Relaxed structures: Au2Pb

Biaxial strain was applied to Au2Pb in the (001) plane. Positive strain is tensile. The atoms and the rest of the lattice relaxed, so that the only stress is the imposed one.

Au2Pb (Fd-3m), relaxed in LDA (GPAW):
{"group": "Fd-3m", "origin": 2, "cell": {"a": 7.907}, "sites": [["Au", "16d", 0, 0, 0.5], ["Pb", "8a", 0.125, 0.125, 0.125]]}

Au2Pb (Fd-3m), -1.6% biaxial strain in the (001) plane, relaxed in r2SCAN (VASP) (doubtful: the k-mesh, or the interpolation on it, may be too coarse):
{"group": "I4_1/amd", "origin": 2, "cell": {"a": 5.599, "c": 8.209}, "sites": [["Au", "8c", 0, 0, 0], ["Pb", "4b", 0, 0.25, 0.375]]}

Au2Pb (Fd-3m), -1.6% biaxial strain in the (001) plane, relaxed in PBEsol (Quantum ESPRESSO) (doubtful: the k-mesh, or the interpolation on it, may be too coarse):
{"group": "I4_1/amd", "origin": 2, "cell": {"a": 5.529, "c": 8.106}, "sites": [["Au", "8c", 0, 0, 0], ["Pb", "4b", 0, 0.25, 0.375]]}

Au2Pb (Fd-3m), -0.8% biaxial strain in the (001) plane, relaxed in r2SCAN (VASP) (doubtful: the k-mesh, or the interpolation on it, may be too coarse):
{"group": "I4_1/amd", "origin": 2, "cell": {"a": 5.644, "c": 8.128}, "sites": [["Au", "8c", 0, 0, 0], ["Pb", "4b", 0, 0.25, 0.375]]}

Au2Pb (Fd-3m), -0.8% biaxial strain in the (001) plane, relaxed in PBEsol (Quantum ESPRESSO) (doubtful: the k-mesh, or the interpolation on it, may be too coarse):
{"group": "I4_1/amd", "origin": 2, "cell": {"a": 5.574, "c": 8.026}, "sites": [["Au", "8c", 0, 0, 0], ["Pb", "4b", 0, 0.25, 0.375]]}

Au2Pb (Fd-3m), +0.8% biaxial strain in the (001) plane, relaxed in r2SCAN (VASP) (doubtful: the k-mesh, or the interpolation on it, may be too coarse):
{"group": "I4_1/amd", "origin": 2, "cell": {"a": 5.735, "c": 7.97}, "sites": [["Au", "8c", 0, 0, 0], ["Pb", "4b", 0, 0.25, 0.375]]}

Au2Pb (Fd-3m), +0.8% biaxial strain in the (001) plane, relaxed in PBEsol (Quantum ESPRESSO) (doubtful: the k-mesh, or the interpolation on it, may be too coarse):
{"group": "I4_1/amd", "origin": 2, "cell": {"a": 5.664, "c": 7.87}, "sites": [["Au", "8c", 0, 0, 0], ["Pb", "4b", 0, 0.25, 0.375]]}

Au2Pb (Fd-3m), +1.6% biaxial strain in the (001) plane, relaxed in r2SCAN (VASP) (doubtful: the k-mesh, or the interpolation on it, may be too coarse):
{"group": "I4_1/amd", "origin": 2, "cell": {"a": 5.781, "c": 7.894}, "sites": [["Au", "8c", 0, 0, 0], ["Pb", "4b", 0, 0.25, 0.375]]}

Au2Pb (Fd-3m), +1.6% biaxial strain in the (001) plane, relaxed in PBEsol (Quantum ESPRESSO) (doubtful: the k-mesh, or the interpolation on it, may be too coarse):
{"group": "I4_1/amd", "origin": 2, "cell": {"a": 5.709, "c": 7.798}, "sites": [["Au", "8c", 0, 0, 0], ["Pb", "4b", 0, 0.25, 0.375]]}

Au2Pb (Fd-3m), +1.6% biaxial strain in the (001) plane, relaxed in LDA (GPAW) (doubtful: the k-mesh, or the interpolation on it, may be too coarse):
{"group": "I4_1/amd", "origin": 2, "cell": {"a": 5.68, "c": 7.751}, "sites": [["Au", "8c", 0, 0, 0], ["Pb", "4b", 0, 0.25, 0.375]]}

Au2Pb (Fd-3m), +1.6% biaxial strain in the (001) plane, other dimensions held, relaxed in r2SCAN (VASP):
{"group": "I4_1/amd", "origin": 2, "cell": {"a": 5.781, "c": 8.047}, "sites": [["Au", "8c", 0, 0, 0], ["Pb", "4b", 0, 0.25, 0.375]]}

Au2Pb (Fd-3m), +1.6% biaxial strain in the (001) plane, other dimensions held, relaxed in PBEsol (Quantum ESPRESSO):
{"group": "I4_1/amd", "origin": 2, "cell": {"a": 5.709, "c": 7.947}, "sites": [["Au", "8c", 0, 0, 0], ["Pb", "4b", 0, 0.25, 0.375]]}
